Relaxed structures: Mg3CdZn2O6

A uniaxial stress strained Mg3CdZn2O6 along [11-20]. Positive strain is tensile. Indices refer to the conventional cell of the ordered crystal (P3m1). The atoms and the rest of the lattice relaxed, so that the only stress is the imposed one.

Mg3CdZn2O6 (P3m1), -1% uniaxial strain along [11-20], relaxed in PBE (VASP):
{"group": "Cm", "cell": {"a": 5.812, "b": 3.31, "c": 16.162, "beta": 90.02}, "sites": [["Cd", "2a", 0.1651, 0.5, 0.6624], ["Mg", "2a", 0.166, 0.5, 0.0086], ["Mg", "2a", 0.1662, 0.5, 0.3272], ["Mg", "2a", 0.3341, 0, 0.168], ["O", "2a", 0.1649, 0.5, 0.8851], ["O", "2a", 0.1657, 0.5, 0.2042], ["O", "2a", 0.1659, 0.5, 0.5225], ["O", "2a", 0.3345, 0, 0.0451], ["O", "2a", 0.3346, 0, 0.7236], ["O", "2a", 0.3349, 0, 0.3609], ["Zn", "2a", 0.3335, 0, 0.8466], ["Zn", "2a", 0.3346, 0, 0.4851]]}

Mg3CdZn2O6 (P3m1), -0.5% uniaxial strain along [11-20], relaxed in PBE (VASP):
{"group": "Cm", "cell": {"a": 5.801, "b": 3.327, "c": 16.138, "beta": 90.01}, "sites": [["Cd", "2a", 0.1659, 0.5, 0.6626], ["Mg", "2a", 0.1663, 0.5, 0.0087], ["Mg", "2a", 0.1664, 0.5, 0.3273], ["Mg", "2a", 0.3337, 0, 0.1682], ["O", "2a", 0.1658, 0.5, 0.885], ["O", "2a", 0.1661, 0.5, 0.2041], ["O", "2a", 0.1663, 0.5, 0.5224], ["O", "2a", 0.3339, 0, 0.045], ["O", "2a", 0.334, 0, 0.7235], ["O", "2a", 0.3341, 0, 0.3608], ["Zn", "2a", 0.3335, 0, 0.8468], ["Zn", "2a", 0.334, 0, 0.4851]]}

Mg3CdZn2O6 (P3m1), +0.5% uniaxial strain along [11-20], relaxed in PBE (VASP):
{"group": "Cm", "cell": {"a": 5.78, "b": 3.36, "c": 16.086, "beta": 90.01}, "sites": [["Cd", "2a", 0.3326, 0, 0.6629], ["Mg", "2a", 0.167, 0.5, 0.1684], ["Mg", "2a", 0.333, 0, 0.009], ["Mg", "2a", 0.3331, 0, 0.3276], ["O", "2a", 0.1672, 0.5, 0.0448], ["O", "2a", 0.1674, 0.5, 0.7232], ["O", "2a", 0.1674, 0.5, 0.3605], ["O", "2a", 0.3324, 0, 0.8848], ["O", "2a", 0.3328, 0, 0.2038], ["O", "2a", 0.3329, 0, 0.522], ["Zn", "2a", 0.1668, 0.5, 0.847], ["Zn", "2a", 0.1673, 0.5, 0.4853]]}

Mg3CdZn2O6 (P3m1), +1% uniaxial strain along [11-20], relaxed in PBE (VASP):
{"group": "Cm", "cell": {"a": 5.769, "b": 3.377, "c": 16.06, "beta": 90.02}, "sites": [["Cd", "2a", 0.3319, 0, 0.663], ["Mg", "2a", 0.1675, 0.5, 0.1686], ["Mg", "2a", 0.3326, 0, 0.0091], ["Mg", "2a", 0.3328, 0, 0.3277], ["O", "2a", 0.1678, 0.5, 0.0447], ["O", "2a", 0.1681, 0.5, 0.7231], ["O", "2a", 0.1682, 0.5, 0.3604], ["O", "2a", 0.3316, 0, 0.8847], ["O", "2a", 0.3322, 0, 0.2037], ["O", "2a", 0.3325, 0, 0.5218], ["Zn", "2a", 0.1669, 0.5, 0.8472], ["Zn", "2a", 0.1679, 0.5, 0.4854]]}

Mg3CdZn2O6 (P3m1), +1% uniaxial strain along [11-20], other dimensions held, relaxed in PBE (VASP):
{"group": "Cm", "cell": {"a": 5.791, "b": 3.377, "c": 16.113, "beta": 90.0}, "sites": [["Cd", "2a", 0.3324, 0, 0.3369], ["Mg", "2a", 0.1672, 0.5, 0.8315], ["Mg", "2a", 0.3328, 0, 0.6724], ["Mg", "2a", 0.3329, 0, 0.9911], ["O", "2a", 0.1675, 0.5, 0.9552], ["O", "2a", 0.1676, 0.5, 0.6395], ["O", "2a", 0.1678, 0.5, 0.277], ["O", "2a", 0.3322, 0, 0.1154], ["O", "2a", 0.3325, 0, 0.7962], ["O", "2a", 0.3326, 0, 0.478], ["Zn", "2a", 0.167, 0.5, 0.153], ["Zn", "2a", 0.1674, 0.5, 0.5146]]}
